Crystal record: ZnCd2Ga2GeO8 (Cm)

This crystal was built from Cd3Ga2GeO8 (Cm; itself made from InGaZnO4 by substitution) by replacing 33.3% of the Cd by Zn in an ordered pattern.

PBE: plane-wave DFT (VASP), gave the structure
PBE0@PBE: hybrid DFT (GPAW), at the PBE geometry
SevenNet-0: machine-learned potential, relaxed for itself

Computing times, on virtual CPUs of a shared server
Method | k-points | One run
PBE (VASP) | 7×4×7 | not given
mBJ (VASP) | 7×4×7 | not given
PBE0@PBE (GPAW) | 4×2×4 | 11 min on 8 CPUs
SevenNet-0 | n/a | under 1 s on 1 CPU
One run is the wall time to compute the 14-atom cell from scratch, at fixed geometry with those k-points, plus any analysis of its bands, orbitals and charges, which differs between methods.

A machine-learned potential finds that this structure, once disturbed, distorts and gains at least 15 meV per atom.

data_ZnCd2Ga2GeO8
_symmetry_space_group_name_H-M 'Cm'
_symmetry_Int_Tables_number 8
_cell_length_a 17.792
_cell_length_b 3.281
_cell_length_c 5.896
_cell_angle_alpha 90
_cell_angle_beta 96.56
_cell_angle_gamma 90
loop_
_atom_site_label
_atom_site_fract_x
_atom_site_fract_y
_atom_site_fract_z
O1 0.4456 0 0.1148
O2 0.0623 0 0.3011
O3 0.1803 0 0.0524
O4 0.2876 0 0.4027
O5 0.9574 0 0.7108
O6 0.565 0 0.9065
O7 0.6696 0 0.5595
O8 0.7908 0 0.9421
Ga1 0.1757 0 0.3772
Ga2 0.678 0 0.8943
Ge1 0.0073 0 0.008
Zn1 0.3315 0 0.1035
Cd1 0.8363 0 0.6164
Cd2 0.5127 0 0.5105

Band gap (eV): PBE gives 0.58, PBE0@PBE gives 2.76
Formation energy (eV/atom): PBE gives −1.448, SevenNet-0 gives −1.495
Volume per atom (Å³): PBE gives 12.21, SevenNet-0 gives 12.19
Harmonic-mean electron mass (m_e): PBE gives 0.148

In PBE the valence edge is mainly O p.

At 0 K, SevenNet-0 finds it unstable, with imaginary vibration at the zone centre (down to 75i cm⁻¹).